Relaxed structures from a DFT study of Be on Si's site in GeSi (F-43m); ordered model

They can include metastable forms, forms that only their symmetry keeps from distorting, and reference structures, such as a clean host or a free molecule. Many lattices were held, and may come from another functional.

A supercell with the defect (1 Be, 32 Ge and 31 Si atoms, charge -2), relaxed in r2SCAN:
64
Lattice="0 11.1066 0 -11.1066 0 0 0 0 11.1066" pbc="T T T"
Ge -5.572 0.003 0.003
Ge -2.757 2.774 0.003
Ge -11.103 5.535 0.003
Ge -5.559 5.548 0.01
Ge -8.332 8.349 0.003
Ge -2.771 8.336 0.01
Ge -11.015 0.091 0.091
Ge -8.421 2.685 0.091
Be -9.718 1.388 1.388
Si -4.165 1.389 1.388
Si -6.969 4.137 1.352
Si -1.36 4.137 1.424
Si -9.718 6.942 1.388
Si -4.165 6.942 1.388
Si -6.969 9.746 1.424
Si -1.36 9.747 1.352
Ge -8.421 0.091 2.685
Ge -11.015 2.686 2.685
Ge -2.758 0.003 2.774
Ge -5.572 2.774 2.774
Ge -8.332 5.535 2.773
Ge -2.771 5.548 2.766
Ge -11.103 8.349 2.774
Ge -5.559 8.336 2.766
Si -6.969 1.352 4.137
Si -1.36 1.424 4.137
Si -9.754 4.137 4.136
Si -9.682 9.747 4.137
Si -4.166 4.159 4.158
Si -6.948 6.941 4.159
Si -1.382 6.943 4.158
Si -4.164 9.725 4.159
Ge -11.103 0.003 5.534
Ge -5.559 0.01 5.548
Ge -8.332 2.774 5.534
Ge -2.771 2.767 5.547
Ge -11.096 5.548 5.547
Ge -5.556 5.55 5.55
Ge -8.34 8.336 5.547
Ge -2.773 8.333 5.55
Si -9.718 1.389 6.941
Si -4.165 1.389 6.941
Si -6.948 4.159 6.94
Si -1.382 4.159 6.942
Si -9.718 6.942 6.941
Si -4.165 6.942 6.941
Si -6.948 9.725 6.942
Si -1.382 9.725 6.94
Ge -8.332 0.003 8.349
Ge -2.771 0.01 8.335
Ge -11.103 2.774 8.349
Ge -5.559 2.767 8.336
Ge -8.34 5.548 8.335
Ge -2.773 5.55 8.333
Ge -11.096 8.336 8.335
Ge -5.556 8.333 8.333
Si -6.969 1.424 9.746
Si -1.36 1.352 9.746
Si -9.682 4.137 9.746
Si -4.164 4.159 9.724
Si -6.948 6.943 9.724
Si -1.382 6.941 9.724
Si -9.754 9.746 9.746
Si -4.166 9.725 9.724

A supercell with the defect (1 Be, 108 Ge and 107 Si atoms, charge -2), relaxed in r2SCAN:
216
Lattice="0 16.6599 0 -16.6599 0 0 0 0 16.6599" pbc="T T T"
Ge -11.134 0.003 0.002
Ge -5.546 0.003 0.003
Ge -8.336 2.774 0.003
Ge -2.749 2.774 0.002
Ge -16.657 5.526 0.002
Ge -11.116 5.544 0.012
Ge -5.549 5.55 0
Ge -13.886 8.324 0.003
Ge -8.33 8.33 0.002
Ge -2.773 8.326 0
Ge -16.657 11.113 0.003
Ge -11.11 11.111 0
Ge -5.552 11.107 0.002
Ge -13.886 13.911 0.002
Ge -8.334 13.887 0
Ge -2.767 13.893 0.012
Ge -16.567 0.093 0.092
Ge -13.975 2.684 0.092
Be -15.272 1.388 1.389
Si -9.735 1.388 1.389
Si -4.149 1.388 1.389
Si -12.526 4.133 1.351
Si -1.358 4.133 1.426
Si -6.942 4.161 1.389
Si -15.272 6.925 1.389
Si -9.722 6.938 1.385
Si -4.162 6.938 1.392
Si -12.499 9.718 1.389
Si -6.942 9.718 1.389
Si -1.385 9.718 1.389
Si -15.272 12.511 1.389
Si -9.722 12.498 1.392
Si -4.162 12.498 1.385
Si -12.526 15.302 1.426
Si -6.942 15.275 1.389
Si -1.358 15.302 1.351
Ge -13.975 0.093 2.684
Ge -16.567 2.684 2.684
Ge -8.336 0.003 2.773
Ge -2.749 0.003 2.774
Ge -11.134 2.774 2.774
Ge -5.546 2.774 2.773
Ge -13.886 5.526 2.774
Ge -8.334 5.55 2.776
Ge -2.767 5.544 2.764
Ge -16.657 8.324 2.773
Ge -11.11 8.326 2.776
Ge -5.552 8.33 2.774
Ge -13.886 11.113 2.773
Ge -8.33 11.107 2.774
Ge -2.773 11.111 2.776
Ge -16.657 13.911 2.774
Ge -11.116 13.893 2.764
Ge -5.549 13.887 2.776
Si -12.526 1.35 4.134
Si -1.358 1.426 4.134
Si -15.31 4.133 4.134
Si -15.234 15.302 4.134
Si -6.942 1.388 4.162
Si -9.73 4.155 4.156
Si -4.158 4.163 4.164
Si -12.505 6.93 4.156
Si -6.943 6.939 4.163
Si -1.387 6.934 4.164
Si -15.272 9.718 4.162
Si -9.721 9.717 4.163
Si -4.163 9.719 4.163
Si -12.496 12.502 4.164
Si -6.941 12.497 4.163
Si -1.379 12.506 4.156
Si -9.726 15.272 4.164
Si -4.154 15.281 4.156
Ge -16.657 0.003 5.526
Ge -11.116 0.012 5.544
Ge -5.549 0.001 5.549
Ge -13.886 2.774 5.526
Ge -8.334 2.777 5.549
Ge -2.767 2.765 5.544
Ge -16.648 5.544 5.544
Ge -11.11 5.55 5.549
Ge -5.551 5.55 5.55
Ge -13.883 8.326 5.549
Ge -2.773 8.328 5.55
Ge -11.11 11.109 5.55
Ge 0.001 11.111 5.549
Ge -13.895 13.893 5.544
Ge -8.332 13.887 5.55
Ge -2.772 13.888 5.549
Ge -8.331 8.329 5.551
Ge -5.552 11.108 5.551
Si -15.272 1.388 6.925
Si -9.722 1.384 6.939
Si -4.162 1.392 6.939
Si -12.505 4.155 6.931
Si -6.943 4.163 6.939
Si -1.387 4.163 6.934
Si -15.276 6.938 6.939
Si -9.722 6.938 6.939
Si -4.164 6.94 6.94
Si -12.497 9.717 6.939
Si -6.942 9.718 6.94
Si -1.387 9.719 6.939
Si -15.268 12.498 6.939
Si -9.72 12.496 6.94
Si -4.162 12.498 6.939
Si -12.496 15.272 6.934
Si -6.941 15.273 6.939
Si -1.379 15.281 6.931
Ge -13.886 0.003 8.323
Ge -8.33 0.002 8.329
Ge -2.773 0.001 8.326
Ge -16.657 2.774 8.323
Ge -11.11 2.777 8.326
Ge -5.552 2.775 8.329
Ge -13.883 5.55 8.326
Ge -8.331 5.552 8.328
Ge -2.773 5.55 8.327
Ge -16.658 8.33 8.329
Ge -11.108 8.329 8.328
Ge -5.552 8.329 8.329
Ge -13.885 11.107 8.329
Ge -8.331 11.108 8.329
Ge -2.774 11.108 8.328
Ge -11.11 13.887 8.327
Ge -5.552 13.885 8.328
Ge 0.001 13.887 8.326
Si -12.499 1.388 9.719
Si -6.942 1.388 9.719
Si -1.385 1.388 9.719
Si -15.272 4.161 9.719
Si -9.721 4.163 9.718
Si -4.163 4.163 9.719
Si -12.497 6.939 9.718
Si -6.942 6.94 9.719
Si -1.387 6.939 9.719
Si -15.272 9.718 9.719
Si -9.72 9.718 9.719
Si -4.164 9.718 9.719
Si -12.497 12.497 9.719
Si -6.942 12.496 9.719
Si -1.387 12.497 9.718
Si -15.272 15.275 9.719
Si -9.721 15.273 9.719
Si -4.163 15.273 9.718
Ge -16.657 0.003 11.113
Ge -11.11 0.001 11.11
Ge -5.552 0.002 11.107
Ge -13.886 2.774 11.113
Ge -8.33 2.775 11.107
Ge -2.773 2.777 11.11
Ge 0.001 5.55 11.11
Ge -11.11 5.55 11.108
Ge -5.552 5.552 11.108
Ge -13.885 8.33 11.107
Ge -8.331 8.329 11.107
Ge -2.774 8.329 11.108
Ge -16.658 11.107 11.107
Ge -11.108 11.108 11.108
Ge -5.552 11.108 11.107
Ge -13.883 13.887 11.11
Ge -8.331 13.885 11.108
Ge -2.773 13.887 11.108
Si -15.272 1.388 12.512
Si -9.722 1.392 12.498
Si -4.162 1.384 12.498
Si -12.496 4.163 12.503
Si -6.941 4.163 12.498
Si -1.379 4.155 12.507
Si -15.268 6.938 12.498
Si -9.72 6.94 12.497
Si -4.162 6.938 12.499
Si -12.497 9.719 12.498
Si -6.942 9.718 12.497
Si -1.387 9.717 12.498
Si -15.276 12.498 12.498
Si -9.722 12.498 12.499
Si -4.164 12.496 12.497
Si -12.505 15.281 12.507
Si -6.943 15.273 12.498
Si -1.387 15.272 12.503
Ge -13.886 0.003 13.91
Ge -8.334 0.001 13.887
Ge -2.767 0.012 13.892
Ge -16.657 2.774 13.91
Ge -11.116 2.765 13.892
Ge -5.549 2.777 13.887
Ge -13.895 5.544 13.892
Ge -2.772 5.55 13.887
Ge -8.332 5.55 13.886
Ge -11.11 8.328 13.886
Ge -5.552 8.329 13.885
Ge 0.001 8.326 13.887
Ge -13.883 11.111 13.887
Ge -8.331 11.108 13.885
Ge -2.773 11.109 13.886
Ge -16.648 13.893 13.892
Ge -11.11 13.888 13.887
Ge -5.551 13.887 13.886
Si -12.526 1.426 15.303
Si -6.942 1.388 15.275
Si -1.358 1.35 15.303
Si -15.234 4.133 15.303
Si -9.726 4.163 15.273
Si -4.154 4.155 15.282
Si -12.496 6.934 15.273
Si -6.941 6.939 15.274
Si -1.379 6.93 15.282
Si -15.272 9.718 15.275
Si -9.721 9.719 15.274
Si -4.163 9.717 15.274
Si -12.505 12.506 15.282
Si -6.943 12.497 15.274
Si -1.387 12.502 15.273
Si -15.31 15.302 15.303
Si -9.73 15.281 15.282
Si -4.158 15.272 15.273

A supercell with the defect (1 Be, 32 Ge and 31 Si atoms, charge -2), relaxed in HSE06 with r2SCAN's correction to the forces for the k-mesh:
64
Lattice="0 11.0927 0 -11.0927 0 0 0 0 11.0927" pbc="T T T"
Ge -5.565 0.004 0.002
Ge -2.753 2.771 0.002
Ge -11.089 5.528 0.002
Ge -5.551 5.542 0.009
Ge -8.321 8.339 0.002
Ge -2.767 8.326 0.009
Ge -10.999 0.093 0.093
Ge -8.411 2.682 0.092
Be -9.706 1.386 1.387
Si -4.16 1.386 1.387
Si -6.961 4.131 1.351
Si -1.359 4.13 1.423
Si -9.707 6.932 1.387
Si -4.16 6.932 1.388
Si -6.962 9.734 1.423
Si -1.36 9.733 1.352
Ge -8.413 0.093 2.68
Ge -10.999 2.68 2.68
Ge -2.754 0.003 2.77
Ge -5.565 2.771 2.77
Ge -8.322 5.528 2.769
Ge -2.766 5.541 2.762
Ge -11.09 8.339 2.77
Ge -5.552 8.326 2.762
Si -6.962 1.35 4.132
Si -1.36 1.421 4.133
Si -9.743 4.13 4.132
Si -9.672 9.733 4.133
Si -4.162 4.153 4.154
Si -6.94 6.931 4.154
Si -1.381 6.932 4.155
Si -4.16 9.711 4.155
Ge -11.09 0.003 5.527
Ge -5.552 0.011 5.54
Ge -8.321 2.771 5.526
Ge -2.767 2.764 5.54
Ge -11.082 5.541 5.54
Ge -5.549 5.544 5.542
Ge -8.329 8.326 5.54
Ge -2.769 8.323 5.542
Si -9.707 1.386 6.934
Si -4.16 1.386 6.934
Si -6.94 4.153 6.932
Si -1.381 4.153 6.935
Si -9.707 6.932 6.933
Si -4.161 6.932 6.934
Si -6.94 9.712 6.935
Si -1.381 9.711 6.933
Ge -8.322 0.004 8.338
Ge -2.767 0.011 8.325
Ge -11.089 2.771 8.338
Ge -5.551 2.765 8.324
Ge -8.328 5.542 8.324
Ge -2.769 5.544 8.322
Ge -11.082 8.326 8.325
Ge -5.549 8.324 8.322
Si -1.359 1.35 9.735
Si -6.961 1.422 9.735
Si -9.671 4.132 9.734
Si -4.159 4.153 9.713
Si -6.94 6.934 9.713
Si -1.381 6.931 9.713
Si -9.743 9.734 9.735
Si -4.162 9.712 9.713

A supercell with the defect (1 Be, 32 Ge and 31 Si atoms, charge -2), relaxed in PBEsol with r2SCAN's correction to the forces for the k-mesh:
64
Lattice="0 11.1205 0 -11.1205 0 0 0 0 11.1205" pbc="T T T"
Ge -5.58 0.003 0.002
Ge -2.76 2.778 0.002
Ge -11.117 5.54 0.002
Ge -5.566 5.554 0.01
Ge -2.773 8.347 0.009
Ge -8.343 8.361 0.003
Ge -11.02 0.1 0.098
Ge -8.441 2.679 0.101
Be -9.733 1.387 1.393
Si -4.171 1.39 1.391
Si -6.982 4.139 1.352
Si -1.361 4.139 1.429
Si -9.731 6.949 1.391
Si -4.171 6.95 1.391
Si -6.982 9.76 1.429
Si -1.36 9.76 1.351
Ge -8.438 0.1 2.68
Ge -11.02 2.682 2.68
Ge -2.758 0.004 2.776
Ge -5.58 2.778 2.777
Ge -8.343 5.54 2.777
Ge -2.773 5.555 2.769
Ge -5.565 8.347 2.769
Ge -11.116 8.362 2.776
Si -6.982 1.351 4.141
Si -1.36 1.429 4.14
Si -9.769 4.139 4.141
Si -9.692 9.76 4.14
Si -4.172 4.163 4.164
Si -6.957 6.949 4.164
Si -1.383 6.952 4.163
Si -4.169 9.737 4.164
Ge -11.116 0.004 5.539
Ge -8.343 2.778 5.54
Ge -5.565 0.011 5.553
Ge -2.773 2.771 5.553
Ge -11.11 5.555 5.553
Ge -5.563 5.558 5.556
Ge -8.35 8.347 5.554
Ge -2.776 8.345 5.556
Si -6.958 4.163 6.95
Si -1.383 9.737 6.949
Si -9.731 1.389 6.952
Si -4.171 1.39 6.951
Si -1.384 4.163 6.952
Si -9.731 6.95 6.951
Si -4.171 6.95 6.951
Si -6.957 9.737 6.952
Ge -2.773 0.011 8.346
Ge -5.566 2.77 8.347
Ge -8.35 5.554 8.346
Ge -2.776 5.558 8.343
Ge -11.11 8.348 8.346
Ge -5.563 8.344 8.343
Ge -8.343 0.003 8.361
Ge -11.117 2.778 8.361
Si -4.17 4.163 9.738
Si -1.384 6.949 9.738
Si -6.958 6.951 9.738
Si -4.172 9.737 9.738
Si -6.982 1.428 9.762
Si -1.361 1.351 9.762
Si -9.693 4.139 9.762
Si -9.769 9.76 9.762
